Relaxed structures: HfTi4N5

Shear strain was applied to HfTi4N5 between [010] and [001]. The strain is the decrease of the right angle between them, in hundredths of a radian. Indices refer to the conventional cell of the ordered crystal (Immm). On the cubic axes of the simpler crystal in which Ti and Hf aren't told apart, [001] is of the type <110> and [010] is of the type <100>. Only the atoms relaxed in the strained cells.

HfTi4N5 (Immm), +1.2% shear strain between [010] and [001], relaxed in PBE (VASP):
{"group": "C2/m", "cell": {"a": 15.82, "b": 3.054, "c": 4.321, "beta": 105.16}, "sites": [["Hf", "2d", 0, 0.5, 0.5], ["N", "2b", 0, 0.5, 0], ["N", "4i", 0.1039, 0, 0.6036], ["N", "4i", 0.2005, 0.5, 0.2003], ["Ti", "4i", 0.1045, 0, 0.1037], ["Ti", "4i", 0.2024, 0.5, 0.7024]]}

HfTi4N5 (Immm), +2.4% shear strain between [010] and [001], relaxed in PBE (VASP):
{"group": "C2/m", "cell": {"a": 15.77, "b": 3.054, "c": 4.321, "beta": 104.52}, "sites": [["Hf", "2d", 0, 0.5, 0.5], ["N", "2b", 0, 0.5, 0], ["N", "4i", 0.1039, 0, 0.6032], ["N", "4i", 0.2005, 0.5, 0.2], ["Ti", "4i", 0.1046, 0, 0.1028], ["Ti", "4i", 0.2024, 0.5, 0.7024]]}

HfTi4N5 (Immm), +3.6% shear strain between [010] and [001], relaxed in PBE (VASP):
{"group": "C2/m", "cell": {"a": 15.721, "b": 3.054, "c": 4.322, "beta": 103.88}, "sites": [["Hf", "2d", 0, 0.5, 0.5], ["N", "2b", 0, 0.5, 0], ["N", "4i", 0.1039, 0, 0.6029], ["N", "4i", 0.2005, 0.5, 0.1998], ["Ti", "4i", 0.1046, 0, 0.102], ["Ti", "4i", 0.2024, 0.5, 0.7025]]}
